Relaxed structures: PtAuGa2

In PtAuGa2, one Au atom in 9 was replaced by Cu, Pd or Ag. All runs used one cell of 36 atoms, in which the atoms and the lattice relaxed.

PtAuGa2 (P-3m1), relaxed in r2SCAN:
{"group": "P-3m1", "cell": {"a": 3.921, "c": 5.386}, "sites": [["Au", "1b", 0, 0, 0.5], ["Ga", "2d", "1/3", "2/3", 0.2248], ["Pt", "1a", 0, 0, 0]]}

PtAuGa2 (P-3m1), relaxed in HSE06:
{"group": "P-3m1", "cell": {"a": 3.938, "c": 5.385}, "sites": [["Au", "1b", 0, 0, 0.5], ["Ga", "2d", "1/3", "2/3", 0.2225], ["Pt", "1a", 0, 0, 0]]}

Cu substituting for Au in PtAuGa2 (P-3m1), 1 in 9, relaxed in r2SCAN:
{"group": "R-3m", "cell": {"a": 11.736, "c": 16.082}, "sites": [["Au", "6c", 0, 0, 0.1681], ["Au", "18g", 0, 0.3343, 0.5], ["Cu", "3b", 0, 0, 0.5], ["Ga", "18h", 0.1093, 0.2186, 0.4136], ["Ga", "18h", 0.1097, 0.5549, 0.7397], ["Ga", "18h", 0.1103, 0.2206, 0.7408], ["Pt", "3a", 0, 0, 0], ["Pt", "6c", 0, 0, 0.3393], ["Pt", "18f", 0, 0.3369, 0]]}

Cu substituting for Au in PtAuGa2 (P-3m1), 1 in 9, relaxed in PBEsol:
{"group": "R-3m", "cell": {"a": 11.674, "c": 16.007}, "sites": [["Au", "6c", 0, 0, 0.1677], ["Au", "18g", 0, 0.3351, 0.5], ["Cu", "3b", 0, 0, 0.5], ["Ga", "18h", 0.1089, 0.2179, 0.4152], ["Ga", "18h", 0.1092, 0.5546, 0.74], ["Ga", "18h", 0.1102, 0.2204, 0.7413], ["Pt", "3a", 0, 0, 0], ["Pt", "6c", 0, 0, 0.3388], ["Pt", "18f", 0, 0.3381, 0]]}

Cu substituting for Au in PtAuGa2 (P-3m1), 1 in 9, relaxed in HSE06:
{"group": "R-3m", "cell": {"a": 11.799, "c": 16.084}, "sites": [["Au", "6c", 0, 0, 0.1683], ["Au", "18g", 0, 0.3334, 0.5], ["Cu", "3b", 0, 0, 0.5], ["Ga", "18h", 0.1102, 0.2205, 0.41], ["Ga", "18h", 0.1104, 0.2209, 0.7402], ["Ga", "18h", 0.1108, 0.5554, 0.7405], ["Pt", "3a", 0, 0, 0], ["Pt", "6c", 0, 0, 0.3392], ["Pt", "18f", 0, 0.3343, 0]]}

Pd substituting for Au in PtAuGa2 (P-3m1), 1 in 9, relaxed in r2SCAN:
{"group": "R-3m", "cell": {"a": 11.71, "c": 16.191}, "sites": [["Au", "6c", 0, 0, 0.1653], ["Au", "18g", 0, 0.333, 0.5], ["Ga", "18h", 0.1074, 0.2147, 0.413], ["Ga", "18h", 0.1085, 0.5543, 0.7384], ["Ga", "18h", 0.111, 0.2221, 0.742], ["Pd", "3b", 0, 0, 0.5], ["Pt", "3a", 0, 0, 0], ["Pt", "6c", 0, 0, 0.3319], ["Pt", "18f", 0, 0.339, 0]]}

Pd substituting for Au in PtAuGa2 (P-3m1), 1 in 9, relaxed in PBEsol:
{"group": "R-3m", "cell": {"a": 11.648, "c": 16.118}, "sites": [["Au", "6c", 0, 0, 0.1653], ["Au", "18g", 0, 0.3333, 0.5], ["Ga", "18h", 0.1074, 0.2147, 0.4139], ["Ga", "18h", 0.1083, 0.5541, 0.7391], ["Ga", "18h", 0.111, 0.222, 0.7427], ["Pd", "3b", 0, 0, 0.5], ["Pt", "3a", 0, 0, 0], ["Pt", "6c", 0, 0, 0.332], ["Pt", "18f", 0, 0.3396, 0]]}

Pd substituting for Au in PtAuGa2 (P-3m1), 1 in 9, relaxed in HSE06:
{"group": "R-3m", "cell": {"a": 11.746, "c": 16.202}, "sites": [["Au", "6c", 0, 0, 0.165], ["Au", "18g", 0, 0.3335, 0.5], ["Ga", "18h", 0.1068, 0.2136, 0.4137], ["Ga", "18h", 0.1077, 0.5538, 0.7363], ["Ga", "18h", 0.111, 0.2221, 0.7412], ["Pd", "3b", 0, 0, 0.5], ["Pt", "3a", 0, 0, 0], ["Pt", "6c", 0, 0, 0.3316], ["Pt", "18f", 0, 0.341, 0]]}

Ag substituting for Au in PtAuGa2 (P-3m1), 1 in 9, relaxed in r2SCAN:
{"group": "R-3m", "cell": {"a": 11.762, "c": 16.181}, "sites": [["Ag", "3b", 0, 0, 0.5], ["Au", "6c", 0, 0, 0.1671], ["Au", "18g", 0, 0.3309, 0.5], ["Ga", "18h", 0.1098, 0.5549, 0.0705], ["Ga", "18h", 0.1104, 0.2207, 0.0772], ["Ga", "18h", 0.1106, 0.5553, 0.4089], ["Pt", "3a", 0, 0, 0], ["Pt", "6c", 0, 0, 0.3338], ["Pt", "18f", 0, 0.3295, 0]]}

Ag substituting for Au in PtAuGa2 (P-3m1), 1 in 9, relaxed in PBEsol:
{"group": "R-3m", "cell": {"a": 11.701, "c": 16.102}, "sites": [["Ag", "3b", 0, 0, 0.5], ["Au", "6c", 0, 0, 0.1671], ["Au", "18g", 0, 0.3309, 0.5], ["Ga", "18h", 0.1102, 0.5551, 0.0719], ["Ga", "18h", 0.1104, 0.2209, 0.0777], ["Ga", "18h", 0.1105, 0.5553, 0.4096], ["Pt", "3a", 0, 0, 0], ["Pt", "6c", 0, 0, 0.3337], ["Pt", "18f", 0, 0.3298, 0]]}

Ag substituting for Au in PtAuGa2 (P-3m1), 1 in 9, relaxed in HSE06:
{"group": "R-3m", "cell": {"a": 11.811, "c": 16.188}, "sites": [["Ag", "3b", 0, 0, 0.5], ["Au", "6c", 0, 0, 0.1671], ["Au", "18g", 0, 0.331, 0.5], ["Ga", "18h", 0.1093, 0.5546, 0.069], ["Ga", "18h", 0.1102, 0.2204, 0.0771], ["Ga", "18h", 0.1107, 0.5554, 0.4081], ["Pt", "3a", 0, 0, 0], ["Pt", "6c", 0, 0, 0.3338], ["Pt", "18f", 0, 0.3288, 0]]}
